Crystal record: K3RbPt2H4 (Pm)

K3RbPt2H4 was built from Rb2PtH2 (R-3m) by replacing 75% of the Rb by K in an ordered pattern.

Our DFT code relaxed the cell in r2SCAN, with our DFT code's soft PAW datasets, plane waves to 500 eV, Gaussian smearing of 0.02 eV. That geometry also served for the hybrid HSE06 (Quantum ESPRESSO). A copy was also relaxed with PBEsol (our DFT code).

Computing times, on virtual CPUs of a shared AMD EPYC server
Method | k-points | One run
r2SCAN (our DFT code) | 5×4×3 | 67 s on 1 CPU
PBEsol (our DFT code) | 5×4×3 | 29 s on 1 CPU
r2SCAN (Quantum ESPRESSO) | 5×4×3 | not given
MS-B86bl (VASP) | 5×4×3 | not given
TPSSh (VASP) | 3×2×2 | not given
HSE06 (Quantum ESPRESSO) | 3×2×2 | not given
One run is the wall time to compute the 10-atom cell from scratch, at fixed geometry with those k-points, plus any analysis of its bands, orbitals and charges, which differs between methods.

The HSE06 k-mesh misses a band edge, which was reached by a step of 0.30 eV along the r2SCAN bands. Spin-orbit coupling is left out of the properties listed below, though the crystal holds Pt.

Property | r2SCAN | HSE06 | PBEsol
Band gap (eV) | 2.36 | 3.00 | 2.14
Formation energy (eV/atom) | −0.372 | n/a | −0.268
Volume per atom (Å³) | 25.86 | n/a | 25.20
Mean static permittivity | 5.6 | n/a | 6.1
Bulk modulus (GPa) | n/a | n/a | 15

In r2SCAN the gap is nearly direct in this ordered cell; the valence edge is mainly Pt d; the conduction edge is mainly K s. MS-B86bl in the program VASP disagrees on the volume per atom, giving 28.33 Å³. Local-orbital LDA in the program SIESTA disagrees on the volume per atom, giving 23.03 Å³.

At 0 K, r2SCAN finds no imaginary vibration at the zone centre.

The crystal is monoclinic (Pm). Its primitive cell in POSCAR format:
K3RbPt2H4
1.0
-5.07 0 0
0 -2.9324 5.8053
0 5.8562 5.8008
H K Rb Pt
4 3 1 2
Direct
0.5 0.6768 0.6126
0 0.2005 0.0799
0 0.8021 0.9078
0.5 0.3207 0.3997
0.5 0.0056 0.752
0 0.5064 0.2527
0 0.4943 0.7481
0.5 0.9948 0.2477
0 0.0003 0.9939
0.5 0.4986 0.5054